Computed properties of WRuCu2Al6 (Amm2)

The starting structure is that of Ru2Al3 (I4/mmm), with 1/2 of the Ru replaced by Cu and 1/4 of the Ru replaced by W in one ordered arrangement.

r2SCAN: meta-GGA DFT (our DFT code), gave the structure
HSE06: hybrid DFT (our DFT code), at the r2SCAN geometry
PBEsol: plane-wave DFT (our DFT code), relaxed for itself
HISS+SOC: hybrid DFT (our DFT code), at the r2SCAN geometry

Computing times, on virtual CPUs of a shared AMD EPYC server
Method | k-points | One run
r2SCAN (our DFT code) | 7×8×8 | 2.1 min on 1 CPU
r2SCAN (VASP) | 7×8×8 | not given
PBEsol (our DFT code) | 7×8×8 | 73 s on 1 CPU
r2SCAN+SOC (our DFT code) | 7×8×8 | 1.9 min on 2 CPUs
HSE06 (our DFT code) | 7×8×8 | 67 s on 8 CPUs
HISS+SOC (our DFT code) | 7×8×8 | 5.3 min on 16 CPUs
One run is the wall time to compute the 10-atom cell from scratch, at fixed geometry with those k-points, plus any analysis of its bands, orbitals and charges, which differs between methods.

HSE06 tends to make a metal's bands too wide and its moments too large, so a GGA is often nearer to measurement. HISS+SOC tends to make a metal's bands too wide and its moments too large, so a GGA is often nearer to measurement. HISS is a doubly range-separated hybrid on PBE, with exact exchange only at middle range. The density of states is a broadened average over interpolated bands, and can be 20% or more from the value at the Fermi level itself.

Property | Method and value
Formation energy (eV/atom) | r2SCAN gives −0.217, PBEsol gives −0.189
Volume per atom (Å³) | r2SCAN gives 13.99, PBEsol gives 13.96
Bulk modulus (GPa) | PBEsol gives 146
Density of states at E_F (states/eV per atom) | r2SCAN gives 0.42, HSE06 gives 0.32, PBEsol gives 0.45, HISS+SOC gives 0.31
Shear modulus (GPa) | PBEsol gives 54
Debye temperature from elasticity (K) | PBEsol gives 392
Highest phonon at Γ (cm⁻¹) | PBEsol gives 381

It has no band gap in r2SCAN. It has none in HSE06 or HISS+SOC either.

At 0 K, PBEsol finds no imaginary vibration at the zone centre.

The crystal is orthorhombic (Amm2). Its primitive cell in fractional coordinates:
a, b, c = 4.313, 7.883, 7.883 Å; α, β, γ = 31.45°, 90°, 90°
Al 0 0.0019 0.0019
Al 0 0.1885 0.1885
Al 0 0.8057 0.8057
Al 0.5 0.5037 0.5037
Al 0.5 0.6954 0.6954
Al 0.5 0.3011 0.3011
Cu 0 0.396 0.396
Cu 0 0.6073 0.6073
Ru 0.5 0.1007 0.1007
W 0.5 0.8997 0.8997